Relaxed structures: BaAuSbTe3

In BaAuSbTe3, one Te atom in 12 (next to 1 Au and 2 Sb) was replaced by As or Bi. All runs used one cell of 24 atoms, in which the atoms and the lattice relaxed.

BaAuSbTe3 (P21/m), relaxed in r2SCAN (our DFT code):
{"group": "P2_1/m", "cell": {"a": 9.282, "b": 4.511, "c": 9.94, "beta": 102.67}, "sites": [["Au", "2e", 0.0684, 0.75, 0.5791], ["Ba", "2e", 0.1737, 0.75, 0.2587], ["Sb", "2e", 0.3375, 0.25, 0.8563], ["Te", "2e", 0.118, 0.75, 0.8772], ["Te", "2e", 0.2471, 0.25, 0.5334], ["Te", "2e", 0.4384, 0.25, 0.1652]]}

BaAuSbTe3 (P21/m), relaxed in r2SCAN+SOC (our DFT code):
{"group": "P2_1/m", "cell": {"a": 9.303, "b": 4.505, "c": 9.924, "beta": 102.57}, "sites": [["Au", "2e", 0.0675, 0.75, 0.5781], ["Ba", "2e", 0.1719, 0.75, 0.2583], ["Sb", "2e", 0.3387, 0.25, 0.8566], ["Te", "2e", 0.1187, 0.75, 0.8765], ["Te", "2e", 0.2463, 0.25, 0.5336], ["Te", "2e", 0.4376, 0.25, 0.1664]]}

BaAuSbTe3 (P21/m), relaxed in mBEEF (VASP):
{"group": "P2_1/m", "cell": {"a": 9.378, "b": 4.487, "c": 9.906, "beta": 102.94}, "sites": [["Au", "2e", 0.0701, 0.75, 0.581], ["Ba", "2e", 0.1705, 0.75, 0.2582], ["Sb", "2e", 0.3405, 0.25, 0.8549], ["Te", "2e", 0.1236, 0.75, 0.8723], ["Te", "2e", 0.2364, 0.25, 0.5338], ["Te", "2e", 0.4394, 0.25, 0.1639]]}

BaAuSbTe3 (P21/m), relaxed in HSE06 (VASP):
{"group": "P2_1/m", "cell": {"a": 9.243, "b": 4.49, "c": 9.909, "beta": 102.88}, "sites": [["Au", "2e", 0.0725, 0.75, 0.5827], ["Ba", "2e", 0.1752, 0.75, 0.2586], ["Sb", "2e", 0.3361, 0.25, 0.8568], ["Te", "2e", 0.1187, 0.75, 0.8794], ["Te", "2e", 0.2452, 0.25, 0.5324], ["Te", "2e", 0.4397, 0.25, 0.1625]]}

As substituting for Te (next to 1 Au and 2 Sb) in BaAuSbTe3 (P21/m), 1 in 12, relaxed in r2SCAN (our DFT code) (doubtful: the cells may differ in a second way, such as a distortion that only some of them made, so their differences needn't come from the stated change):
24
Lattice="0 -8.9089 0 9.3662 0 -0.0352 -2.1967 4.4544 9.8821" pbc="T T T"
Te 8.034 -7.839 1.126
Sb 5.943 -5.568 1.107
Te 8.034 -3.297 1.126
Sb 5.982 -1.114 1.345
Te 3.756 -7.754 1.533
Te 3.756 -3.382 1.533
Ba 1.179 -1.114 2.212
Ba 1.012 -5.568 2.481
Te 5.978 -5.568 4.512
Au 7.676 -3.506 4.521
Au 7.676 1.278 4.521
Te 6.116 -1.114 4.595
Te 1.127 -3.325 5.172
Au -0.473 -1.114 5.168
Te 1.127 1.098 5.172
Au -0.358 -5.568 6.105
Ba 6.088 -3.377 7.486
Ba 6.088 1.15 7.486
Te 3.48 -1.114 8.17
Te 3.394 3.341 8.303
Sb 1.046 -3.502 8.542
Sb 1.046 1.275 8.542
As -0.774 3.341 8.642
Te -0.902 -1.114 8.765

As substituting for Te (next to 1 Au and 2 Sb) in BaAuSbTe3 (P21/m), 1 in 12, relaxed in PBEsol (our DFT code):
24
Lattice="0 -8.7769 0 9.1847 0 0.0345 -2.0821 4.3884 9.4926" pbc="T T T"
Te 7.875 -7.697 1.172
Sb 5.767 -5.486 1.158
Te 7.875 -3.274 1.172
Sb 5.78 -1.097 1.349
Te 3.668 -7.666 1.63
Te 3.668 -3.305 1.63
Ba 1.052 -1.097 2.314
Ba 0.993 -5.486 2.424
Au 7.679 -3.345 4.09
Au 7.679 1.15 4.09
Te 5.985 -5.486 4.376
Te 6.009 -1.097 4.438
Te 1.152 -3.294 5.056
Te 1.152 1.1 5.056
Au -0.504 -1.097 5.478
Au -0.58 -5.486 5.791
Ba 6.11 -3.326 7.171
Ba 6.11 1.131 7.171
Te 3.46 -1.097 7.794
Te 3.429 3.291 7.874
Sb 1.169 -3.464 8.193
Sb 1.169 1.27 8.193
Te -0.764 -1.097 8.349
As -0.701 3.291 8.358

As substituting for Te (next to 1 Au and 2 Sb) in BaAuSbTe3 (P21/m), 1 in 12, relaxed in r2SCAN+SOC (our DFT code) (doubtful: the cells may differ in a second way, such as a distortion that only some of them made, so their differences needn't come from the stated change):
24
Lattice="0 -8.9009 0 9.3773 0 -0.0256 -2.1891 4.4504 9.8785" pbc="T T T"
Te 8.045 -7.833 1.131
Sb 5.949 -5.563 1.1
Te 8.045 -3.293 1.131
Sb 5.991 -1.113 1.343
Te 3.755 -7.746 1.545
Te 3.755 -3.38 1.545
Ba 1.178 -1.113 2.211
Ba 1.004 -5.563 2.491
Te 6.007 -5.563 4.514
Au 7.697 -3.5 4.54
Au 7.697 1.275 4.54
Te 6.136 -1.113 4.6
Te 1.132 -3.321 5.177
Au -0.471 -1.113 5.155
Te 1.132 1.096 5.177
Au -0.36 -5.563 6.094
Ba 6.108 -3.376 7.489
Ba 6.108 1.15 7.489
Te 3.497 -1.113 8.161
Te 3.41 3.338 8.299
Sb 1.052 -3.499 8.552
Sb 1.052 1.274 8.552
As -0.766 3.338 8.63
Te -0.898 -1.113 8.771

As substituting for Te (next to 1 Au and 2 Sb) in BaAuSbTe3 (P21/m), 1 in 12, relaxed in mBEEF (VASP) (doubtful: the cells may differ in a second way, such as a distortion that only some of them made, so their differences needn't come from the stated change):
24
Lattice="0 -8.8574 0 9.4031 0 -0.0579 -2.2287 4.4287 10.036" pbc="T T T"
Te 8.025 -7.791 1.05
Te 8.025 -3.281 1.05
Sb 5.974 -5.536 1.116
Sb 5.983 -1.107 1.335
Te 3.763 -7.713 1.477
Te 3.763 -3.359 1.477
Ba 1.171 -1.107 2.134
Ba 0.974 -5.536 2.526
Te 6.145 -5.536 4.576
Te 6.242 -1.107 4.627
Au 7.71 -3.429 4.71
Au 7.71 1.215 4.71
Au -0.341 -1.107 5.15
Te 1.101 -3.341 5.262
Te 1.101 1.127 5.262
Au -0.305 -5.536 6.223
Ba 6.029 -3.347 7.601
Ba 6.029 1.132 7.601
Te 3.423 -1.107 8.344
Te 3.333 3.322 8.489
Sb 0.993 -3.465 8.664
Sb 0.993 1.251 8.664
As -0.802 3.322 8.714
Te -0.949 -1.107 8.976

As substituting for Te (next to 1 Au and 2 Sb) in BaAuSbTe3 (P21/m), 1 in 12, relaxed in HSE06 (VASP) (doubtful: the cells may differ in a second way, such as a distortion that only some of them made, so their differences needn't come from the stated change):
24
Lattice="0 -8.8715 0 9.3541 0 -0.0099 -2.1674 4.4357 9.8145" pbc="T T T"
Te 7.992 -7.805 1.148
Sb 5.917 -5.545 1.135
Te 7.992 -3.285 1.148
Sb 5.952 -1.109 1.356
Te 3.745 -7.728 1.517
Te 3.745 -3.361 1.517
Ba 1.153 -1.109 2.214
Ba 1.004 -5.545 2.428
Au 7.691 -3.441 4.444
Au 7.691 1.223 4.444
Te 6.036 -5.545 4.535
Te 6.148 -1.109 4.601
Te 1.132 -3.349 5.133
Te 1.132 1.131 5.133
Au -0.389 -1.109 5.246
Au -0.413 -5.545 6.051
Ba 6.111 -3.358 7.462
Ba 6.111 1.14 7.462
Te 3.497 -1.109 8.151
Te 3.416 3.327 8.282
Sb 1.081 -3.498 8.482
Sb 1.081 1.28 8.482
As -0.737 3.327 8.608
Te -0.848 -1.109 8.676

Bi substituting for Te (next to 1 Au and 2 Sb) in BaAuSbTe3 (P21/m), 1 in 12, relaxed in r2SCAN (our DFT code) (doubtful: the cells may differ in a second way, such as a distortion that only some of them made, so their differences needn't come from the stated change):
24
Lattice="0 -8.9635 0 9.3144 0 0.0313 -2.1166 4.4818 10.0462" pbc="T T T"
Te 8.056 -7.931 0.984
Te 8.056 -3.274 0.984
Sb 6.006 -5.602 1.167
Sb 5.995 -1.12 1.27
Te 3.712 -7.769 1.571
Te 3.712 -3.436 1.571
Ba 0.904 -5.602 2.481
Ba 1.213 -1.12 2.614
Te 6.324 -5.602 4.494
Te 6.107 -1.12 4.542
Au 7.822 -3.209 4.724
Au 7.822 0.968 4.724
Te 1.205 -3.558 5.366
Te 1.205 1.317 5.366
Au 0.106 -1.12 5.644
Au -0.819 -5.602 6.283
Ba 5.904 -3.369 7.443
Ba 5.904 1.128 7.443
Te 3.492 -1.12 8.39
Te 3.373 3.361 8.437
Sb 1.074 -3.405 8.78
Te -0.914 -1.12 8.827
Sb 1.074 1.165 8.78
Bi -0.957 3.361 9.05

Bi substituting for Te (next to 1 Au and 2 Sb) in BaAuSbTe3 (P21/m), 1 in 12, relaxed in PBEsol (our DFT code):
24
Lattice="0 -8.838 0 9.142 0 0.0277 -2.0799 4.419 9.6016" pbc="T T T"
Te 7.932 -7.788 1.152
Sb 5.84 -5.524 1.202
Te 7.932 -3.26 1.152
Sb 5.813 -1.105 1.293
Te 3.703 -7.69 1.632
Te 3.703 -3.358 1.632
Ba 1.025 -5.524 2.486
Ba 1.159 -1.105 2.59
Au 7.635 -3.329 4.062
Au 7.635 1.12 4.062
Te 5.955 -5.524 4.357
Te 5.958 -1.105 4.404
Te 1.097 -3.354 5.187
Te 1.097 1.145 5.187
Au -0.536 -1.105 5.578
Au -0.663 -5.524 5.782
Ba 5.966 -3.306 7.104
Ba 5.966 1.096 7.104
Te 3.473 -1.105 7.925
Te 3.388 3.314 7.96
Sb 1.184 -3.379 8.317
Sb 1.184 1.169 8.317
Te -0.809 -1.105 8.442
Bi -0.892 3.314 8.625

Bi substituting for Te (next to 1 Au and 2 Sb) in BaAuSbTe3 (P21/m), 1 in 12, relaxed in r2SCAN+SOC (our DFT code) (doubtful: the cells may differ in a second way, such as a distortion that only some of them made, so their differences needn't come from the stated change):
24
Lattice="0 -8.9536 0 9.321 0 0.0682 -2.0783 4.4768 10.0505" pbc="T T T"
Te 8.049 -7.915 0.997
Te 8.049 -3.277 0.997
Sb 5.997 -5.596 1.192
Sb 5.995 -1.119 1.281
Te 3.684 -7.759 1.603
Te 3.684 -3.433 1.603
Ba 0.872 -5.596 2.526
Ba 1.173 -1.119 2.586
Te 6.383 -5.596 4.524
Te 6.161 -1.119 4.571
Au 7.868 -3.2 4.791
Au 7.868 0.961 4.791
Te 1.257 -3.545 5.387
Te 1.257 1.307 5.387
Au 0.139 -1.119 5.634
Au -0.723 -5.596 6.23
Ba 5.943 -3.37 7.472
Ba 5.943 1.132 7.472
Te 3.522 -1.119 8.411
Te 3.417 3.358 8.456
Sb 1.101 -3.383 8.816
Sb 1.101 1.145 8.816
Te -0.894 -1.119 8.864
Bi -0.933 3.358 9.02

Bi substituting for Te (next to 1 Au and 2 Sb) in BaAuSbTe3 (P21/m), 1 in 12, relaxed in mBEEF (VASP) (doubtful: the cells may differ in a second way, such as a distortion that only some of them made, so their differences needn't come from the stated change):
24
Lattice="0 -8.9059 0 9.2654 0 0.2408 -1.8801 4.453 10.2487" pbc="T T T"
Te 7.94 -7.852 0.966
Te 7.94 -3.28 0.966
Sb 5.943 -5.566 1.291
Sb 5.932 -1.113 1.336
Te 3.566 -7.737 1.651
Te 3.566 -3.395 1.651
Ba 1.019 -1.113 2.547
Ba 0.784 -5.566 2.668
Te 6.745 -5.566 4.711
Te 6.503 -1.113 4.726
Au 8.119 -3.157 5.155
Au 8.119 0.931 5.155
Te 1.441 -3.601 5.631
Te 1.441 1.374 5.631
Au 0.644 -1.113 5.687
Au -0.618 -5.566 6.501
Ba 5.96 -3.345 7.676
Ba 5.96 1.118 7.676
Te 3.568 -1.113 8.768
Te 3.485 3.34 8.777
Sb 1.135 -3.341 9.105
Sb 1.135 1.114 9.105
Bi -0.866 3.34 9.232
Te -0.839 -1.113 9.261

Bi substituting for Te (next to 1 Au and 2 Sb) in BaAuSbTe3 (P21/m), 1 in 12, relaxed in HSE06 (VASP) (doubtful: the cells may differ in a second way, such as a distortion that only some of them made, so their differences needn't come from the stated change):
24
Lattice="0 -8.9263 0 9.3347 0 0.0825 -2.0655 4.4632 9.9215" pbc="T T T"
Te 8.031 -7.887 1.09
Te 8.031 -3.27 1.09
Sb 5.973 -5.579 1.226
Sb 5.985 -1.116 1.331
Te 3.726 -7.757 1.545
Te 3.726 -3.401 1.545
Ba 0.951 -5.579 2.41
Ba 1.145 -1.116 2.596
Te 6.306 -5.579 4.559
Au 7.834 -3.245 4.615
Te 6.162 -1.116 4.558
Au 7.834 1.014 4.615
Te 1.183 -3.485 5.248
Te 1.183 1.253 5.248
Au -0.057 -1.116 5.781
Au -0.64 -5.579 6.115
Ba 6.032 -3.343 7.455
Ba 6.032 1.112 7.455
Te 3.584 -1.116 8.345
Te 3.465 3.347 8.38
Sb 1.19 -3.437 8.638
Te -0.777 -1.116 8.643
Sb 1.19 1.205 8.638
Bi -0.861 3.347 8.922
